CaTlSeBr (R3m)

The starting structure is a calculated one from the Alexandria database (agm005197053).

The geometry is from r2SCAN+rVV10 (our DFT code, 500 eV cutoff) under symmetry constraints. Single-point runs followed with the hybrid HSE06 (our DFT code) and RPA@r2SCAN (VASP). Values from rVV10 (Quantum ESPRESSO) follow a separate relaxation.

Computing times, on virtual CPUs of a shared AMD EPYC server
Method | k-points | One run
r2SCAN+rVV10 (our DFT code) | 8×8×8 | 48 s on 1 CPU
r2SCAN+rVV10 (VASP) | 8×8×8 | not given
rVV10 (Quantum ESPRESSO) | 8×8×8 | not given
r2SCAN (our DFT code) | 8×8×8 | 21 s on 1 CPU
HISS (our DFT code) | 5×5×5 | 27 s on 2 CPUs
HSE06 (our DFT code) | 5×5×5 | 26 s on 2 CPUs
RPA@r2SCAN (VASP) | n/a | not given
HSE06+BSE (VASP) | 8×8×8 | not given
One run is the wall time to compute the 4-atom cell from scratch, at fixed geometry with those k-points, plus any analysis of its bands, orbitals and charges, which differs between methods. The time of a method with +BSE in its name includes its semilocal bands and screening, but not the run whose gap it borrows. The RPA's time for a cell covers about twenty starts of its program, on the primitive cell and several k-meshes, which count as one run.

Spin-orbit coupling is left out of the properties listed below, though the crystal holds Tl. The formation energy's elemental references include the Br2 molecule. The RPA's numerical error is about 5 meV per atom in a crystal with a clear gap and 15 in one without, or at times three times that, so it doesn't resolve smaller differences.

Band gap (eV): r2SCAN+rVV10 gives 2.58, HSE06 gives 2.95, rVV10 gives 2.15
Formation energy (eV/atom): r2SCAN+rVV10 gives −1.691, rVV10 gives −1.547, RPA@r2SCAN gives −1.649
Volume per atom (Å³): r2SCAN+rVV10 gives 30.84, rVV10 gives 31.47
Harmonic-mean electron mass (m_e): r2SCAN+rVV10 gives 1.136, rVV10 gives 1.190
Harmonic-mean hole mass (m_e): r2SCAN+rVV10 gives 0.54, rVV10 gives 0.50
Highest TO phonon at Γ (cm⁻¹): r2SCAN+rVV10 gives 220, rVV10 gives 207

In r2SCAN+rVV10 the gap is indirect; the valence edge is mainly Se p and Br p. Excitons were added by the Bethe-Salpeter equation (HSE06+BSE, in VASP), on r2SCAN bands moved rigidly to the gap of HSE06. The equation's k-mesh and limited bands can put its refractive index 5% off, or 10% near the absorption edge. HSE06's gap is often 1 to 3 eV too narrow in a wide-gap crystal, and about 1 eV in a thin film, which puts the excitons too low by as much, and an index up to 15% too high. In HSE06+BSE, the mean refractive index at 589 nm is 2.60. The cohesive energies that follow leave out zero-point motion and spin-orbit coupling. Auxiliary-field quantum Monte Carlo (AFQMC, in our DFT code with VASP) gives a cohesive energy of 3.66 ± 0.10 eV/atom at the r2SCAN+rVV10 geometry, while PBEsol gives 3.68, r2SCAN gives 3.64, Hartree-Fock gives 2.46 and the RPA on Hartree-Fock's orbitals gives 3.43.

At 0 K, r2SCAN+rVV10 finds no imaginary vibration at the zone centre.

Trigonal, R3m (No. 160, hexagonal axes), with a = 4.212 Å, c = 24.082 Å
Ca 3a (0, 0, 0.1917)
Se 3a (0, 0, 0.5903)
Br 3a (0, 0, 0.7880)
Tl 3a (0, 0, 0.0029)

Ca has 3 Br at 2.96 and 3 Se at 2.90 Å; Tl has 3 Se at 3.09 Å.